Relaxed structures: Ga2Al2SbAs3

A uniaxial stress strained Ga2Al2SbAs3 along [010]. Positive strain is tensile. Indices refer to the conventional cell of the ordered crystal (Amm2). On the tetragonal axes of the simpler crystal in which Sb and As aren't told apart, [010] is of the type <100>. The atoms and the rest of the lattice relaxed, so that the only stress is the imposed one.

Ga2Al2SbAs3 (Amm2), -0.75% uniaxial strain along [010], relaxed in PBEsol:
{"group": "Amm2", "cell": {"a": 4.092, "b": 8.13, "c": 11.611}, "sites": [["Al", "2b", 0.5, 0, 0.0025], ["Al", "2b", 0.5, 0, 0.4883], ["As", "2a", 0, 0, 0.1262], ["As", "4e", 0.5, 0.2477, 0.8748], ["Ga", "4d", 0, 0.2419, 0.2545], ["Sb", "2a", 0, 0, 0.6243]]}

Ga2Al2SbAs3 (Amm2), +0.75% uniaxial strain along [010], relaxed in PBEsol:
{"group": "Amm2", "cell": {"a": 4.091, "b": 8.252, "c": 11.528}, "sites": [["Al", "2b", 0.5, 0, 0.0017], ["Al", "2b", 0.5, 0, 0.4879], ["As", "2a", 0, 0, 0.1263], ["As", "4e", 0.5, 0.2483, 0.8754], ["Ga", "4d", 0, 0.2416, 0.254], ["Sb", "2a", 0, 0, 0.6252]]}

Ga2Al2SbAs3 (Amm2), +1.5% uniaxial strain along [010], relaxed in PBEsol:
{"group": "Amm2", "cell": {"a": 4.09, "b": 8.314, "c": 11.487}, "sites": [["Al", "2b", 0.5, 0, 0.0013], ["Al", "2b", 0.5, 0, 0.4878], ["As", "2a", 0, 0, 0.1264], ["As", "4e", 0.5, 0.2485, 0.8758], ["Ga", "4d", 0, 0.2415, 0.2537], ["Sb", "2a", 0, 0, 0.6256]]}

Ga2Al2SbAs3 (Amm2), +1.5% uniaxial strain along [010], other dimensions held, relaxed in PBEsol:
{"group": "Amm2", "cell": {"a": 4.092, "b": 8.314, "c": 11.57}, "sites": [["Al", "2b", 0.5, 0, 0.0013], ["Al", "2b", 0.5, 0, 0.4879], ["As", "2a", 0, 0, 0.1265], ["As", "4e", 0.5, 0.2486, 0.8757], ["Ga", "4d", 0, 0.2416, 0.2537], ["Sb", "2a", 0, 0, 0.6256]]}
